Relaxed structures: LiTiO2

One point defect at a time was put into LiTiO2: Li vacancy; Li-on-Ti antisite; C interstitial. The perfect cell has 32 atoms. Its lattice was held, and the atoms relaxed.

A neutral Li vacancy in LiTiO2 (I41/amd), 32-atom cell, relaxed in PBE:
{"group": "I-42m", "cell": {"a": 5.753, "c": 17.0}, "sites": [["Li", "2a", 0, 0, 0], ["Li", "4d", 0, 0.5, 0.25], ["Li", "8i", 0.2489, 0.2489, 0.6208], ["O", "4e", 0, 0, 0.1266], ["O", "4e", 0, 0, 0.3708], ["O", "8h", 0, 0.5, 0.1231], ["O", "8i", 0.2445, 0.2445, 0.9986], ["O", "8i", 0.2498, 0.2498, 0.7525], ["Ti", "4c", 0, 0.5, 0], ["Ti", "4e", 0, 0, 0.249], ["Ti", "8i", 0.2463, 0.2463, 0.3777]]}

A neutral Li-on-Ti antisite in LiTiO2 (I41/amd), 32-atom cell, relaxed in PBE:
{"group": "I-42m", "cell": {"a": 5.753, "c": 17.0}, "sites": [["Li", "2a", 0, 0, 0], ["Li", "4c", 0, 0.5, 0], ["Li", "4e", 0, 0, 0.2509], ["Li", "8i", 0.2474, 0.2474, 0.8823], ["O", "4e", 0, 0, 0.1249], ["O", "4e", 0, 0, 0.3802], ["O", "8h", 0, 0.5, 0.1269], ["O", "8i", 0.2395, 0.2395, 0.5099], ["O", "8i", 0.2499, 0.2499, 0.7491], ["Ti", "2b", 0, 0, 0.5], ["Ti", "4d", 0, 0.5, 0.25], ["Ti", "8i", 0.2423, 0.2423, 0.1273]]}

A neutral C interstitial in LiTiO2 (I41/amd), 32-atom cell, relaxed in PBE:
33
Lattice="4.0681 -4.0681 0 -4.0681 -4.0681 0 -4.0681 0 -8.5002" pbc="T T T"
O -6.112 -4.078 -8.466
O -2.044 -4.059 -8.466
Ti -4.061 -4.044 -8.49
Ti -4.061 -0.024 -8.49
O -4.103 -6.102 -8.256
Li -2.148 -6.102 -8.271
Li -1.962 -2.034 -8.294
C -4.137 -2.034 -8.036
Li -6.137 -4.092 -6.307
O -4.105 -4.115 -6.29
Li -2.069 -4.045 -6.307
O -0.037 -4.021 -6.29
Ti -4.105 -6.102 -6.206
O -2.105 -6.102 -6.205
Ti -4.144 -2.034 -6.21
O -2.047 -2.034 -6.175
Ti -2.024 -6.102 -4.169
O 0.018 -6.102 -4.151
Li -4.07 -4.054 -4.169
O -2.04 -4.086 -4.165
Li -0.002 -4.083 -4.169
O 2.029 -4.05 -4.165
O -0.014 -2.034 -4.195
Ti -2.057 -2.034 -4.125
Li -0.043 -2.034 -2.393
O -1.911 -6.102 -2.206
Li 0.004 -6.102 -2.121
O 0.01 -4.139 -2.091
Ti 2.044 -4.093 -2.075
O -4.059 -3.998 -2.091
Ti -2.024 -4.044 -2.075
O -2.024 -2.034 -2.021
O 0.384 -2.034 -0.743
